Relaxed structures: In3PSb2

In In3PSb2, every Sb atom was replaced by As or Bi. Each began in the structure of In3PSb2, and the atoms and the lattice relaxed within its symmetry.

In3PSb2 (P3m1), relaxed in r2SCAN (our DFT code):
{"group": "P3m1", "cell": {"a": 4.484, "c": 11.01}, "sites": [["In", "1a", 0, 0, 0.3513], ["In", "1b", "1/3", "2/3", 0.001], ["In", "1c", "2/3", "1/3", 0.6494], ["P", "1a", 0, 0, 0.5841], ["Sb", "1b", "1/3", "2/3", 0.2571], ["Sb", "1c", "2/3", "1/3", 0.9072]]}

In3PSb2 (P3m1), relaxed in rev-vdW-DF2 (VASP):
{"group": "P3m1", "cell": {"a": 4.504, "c": 11.064}, "sites": [["In", "1a", 0, 0, 0.3519], ["In", "1b", "1/3", "2/3", 0.0011], ["In", "1c", "2/3", "1/3", 0.6487], ["P", "1a", 0, 0, 0.5845], ["Sb", "1b", "1/3", "2/3", 0.2571], ["Sb", "1c", "2/3", "1/3", 0.9068]]}

In3PSb2 (P3m1), relaxed in rMS-RPBEl (VASP):
{"group": "P3m1", "cell": {"a": 4.512, "c": 11.062}, "sites": [["In", "1a", 0, 0, 0.3505], ["In", "1b", "1/3", "2/3", 0.0009], ["In", "1c", "2/3", "1/3", 0.6495], ["P", "1a", 0, 0, 0.584], ["Sb", "1b", "1/3", "2/3", 0.2571], ["Sb", "1c", "2/3", "1/3", 0.9079]]}

In3PSb2 (P3m1), relaxed in LDA (SIESTA):
{"group": "P3m1", "cell": {"a": 4.437, "c": 10.893}, "sites": [["In", "1a", 0, 0, 0.3513], ["In", "1b", "1/3", "2/3", 0.001], ["In", "1c", "2/3", "1/3", 0.6492], ["P", "1a", 0, 0, 0.5848], ["Sb", "1b", "1/3", "2/3", 0.2569], ["Sb", "1c", "2/3", "1/3", 0.9069]]}

In3PAs2 (P3m1), relaxed in r2SCAN (our DFT code):
{"group": "P3m1", "cell": {"a": 4.271, "c": 10.468}, "sites": [["As", "1b", "1/3", "2/3", 0.2523], ["As", "1c", "2/3", "1/3", 0.9134], ["In", "1a", 0, 0, 0.3392], ["In", "1b", "1/3", "2/3", 0.0001], ["In", "1c", "2/3", "1/3", 0.6609], ["P", "1a", 0, 0, 0.584]]}

In3PAs2 (P3m1), relaxed in rev-vdW-DF2 (VASP):
{"group": "P3m1", "cell": {"a": 4.295, "c": 10.535}, "sites": [["As", "1b", "1/3", "2/3", 0.2525], ["As", "1c", "2/3", "1/3", 0.9131], ["In", "1a", 0, 0, 0.3398], ["In", "1b", "1/3", "2/3", 0.0002], ["In", "1c", "2/3", "1/3", 0.6604], ["P", "1a", 0, 0, 0.5841]]}

In3PAs2 (P3m1), relaxed in rMS-RPBEl (VASP):
{"group": "P3m1", "cell": {"a": 4.304, "c": 10.551}, "sites": [["As", "1b", "1/3", "2/3", 0.2524], ["As", "1c", "2/3", "1/3", 0.9136], ["In", "1a", 0, 0, 0.3391], ["In", "1b", "1/3", "2/3", 0.0001], ["In", "1c", "2/3", "1/3", 0.6608], ["P", "1a", 0, 0, 0.584]]}

In3PAs2 (P3m1), relaxed in LDA (SIESTA):
{"group": "P3m1", "cell": {"a": 4.238, "c": 10.389}, "sites": [["As", "1b", "1/3", "2/3", 0.2523], ["As", "1c", "2/3", "1/3", 0.9133], ["In", "1a", 0, 0, 0.3395], ["In", "1b", "1/3", "2/3", 0.0002], ["In", "1c", "2/3", "1/3", 0.6606], ["P", "1a", 0, 0, 0.5842]]}

In3PBi2 (P3m1), relaxed in PBEsol (our DFT code):
{"group": "P3m1", "cell": {"a": 4.539, "c": 11.248}, "sites": [["Bi", "1b", "1/3", "2/3", 0.2581], ["Bi", "1c", "2/3", "1/3", 0.9024], ["In", "1a", 0, 0, 0.3593], ["In", "1b", "1/3", "2/3", 0.0017], ["In", "1c", "2/3", "1/3", 0.6425], ["P", "1a", 0, 0, 0.586]]}

In3PBi2 (P3m1), relaxed in rev-vdW-DF2 (VASP):
{"group": "P3m1", "cell": {"a": 4.587, "c": 11.368}, "sites": [["Bi", "1b", "1/3", "2/3", 0.2581], ["Bi", "1c", "2/3", "1/3", 0.9024], ["In", "1a", 0, 0, 0.3593], ["In", "1b", "1/3", "2/3", 0.0016], ["In", "1c", "2/3", "1/3", 0.6426], ["P", "1a", 0, 0, 0.5859]]}

In3PBi2 (P3m1), relaxed in rMS-RPBEl (VASP):
{"group": "P3m1", "cell": {"a": 4.589, "c": 11.378}, "sites": [["Bi", "1b", "1/3", "2/3", 0.2577], ["Bi", "1c", "2/3", "1/3", 0.9039], ["In", "1a", 0, 0, 0.3574], ["In", "1b", "1/3", "2/3", 0.0019], ["In", "1c", "2/3", "1/3", 0.6448], ["P", "1a", 0, 0, 0.5844]]}

In3PBi2 (P3m1), relaxed in LDA (SIESTA):
{"group": "P3m1", "cell": {"a": 4.519, "c": 11.171}, "sites": [["Bi", "1b", "1/3", "2/3", 0.2581], ["Bi", "1c", "2/3", "1/3", 0.9029], ["In", "1a", 0, 0, 0.3582], ["In", "1b", "1/3", "2/3", 0.0015], ["In", "1c", "2/3", "1/3", 0.6433], ["P", "1a", 0, 0, 0.586]]}

In3PAs2 (P3m1), held on the lattice of In3PSb2, relaxed in r2SCAN (our DFT code):
{"group": "P3m1", "cell": {"a": 4.484, "c": 11.01}, "sites": [["As", "1b", "1/3", "2/3", 0.2528], ["As", "1c", "2/3", "1/3", 0.914], ["In", "1a", 0, 0, 0.3391], ["In", "1b", "1/3", "2/3", 0.0001], ["In", "1c", "2/3", "1/3", 0.6612], ["P", "1a", 0, 0, 0.5828]]}

In3PAs2 (P3m1), held on the lattice of In3PSb2, relaxed in PBEsol (our DFT code):
{"group": "P3m1", "cell": {"a": 4.458, "c": 10.954}, "sites": [["As", "1b", "1/3", "2/3", 0.2528], ["As", "1c", "2/3", "1/3", 0.9138], ["In", "1a", 0, 0, 0.3394], ["In", "1b", "1/3", "2/3", 0.0002], ["In", "1c", "2/3", "1/3", 0.6609], ["P", "1a", 0, 0, 0.5829]]}

In3PAs2 (P3m1), held on the lattice of In3PSb2, relaxed in rev-vdW-DF2 (VASP):
{"group": "P3m1", "cell": {"a": 4.504, "c": 11.064}, "sites": [["As", "1b", "1/3", "2/3", 0.2529], ["As", "1c", "2/3", "1/3", 0.9137], ["In", "1a", 0, 0, 0.3395], ["In", "1b", "1/3", "2/3", 0.0002], ["In", "1c", "2/3", "1/3", 0.6608], ["P", "1a", 0, 0, 0.5828]]}

In3PAs2 (P3m1), held on the lattice of In3PSb2, relaxed in rMS-RPBEl (VASP):
{"group": "P3m1", "cell": {"a": 4.512, "c": 11.061}, "sites": [["As", "1b", "1/3", "2/3", 0.2526], ["As", "1c", "2/3", "1/3", 0.914], ["In", "1a", 0, 0, 0.3393], ["In", "1b", "1/3", "2/3", 0.9994], ["In", "1c", "2/3", "1/3", 0.6617], ["P", "1a", 0, 0, 0.5832]]}

In3PAs2 (P3m1), held on the lattice of In3PSb2, relaxed in LDA (SIESTA):
{"group": "P3m1", "cell": {"a": 4.437, "c": 10.892}, "sites": [["As", "1b", "1/3", "2/3", 0.2527], ["As", "1c", "2/3", "1/3", 0.9139], ["In", "1a", 0, 0, 0.3391], ["In", "1b", "1/3", "2/3", 0.0002], ["In", "1c", "2/3", "1/3", 0.6611], ["P", "1a", 0, 0, 0.583]]}
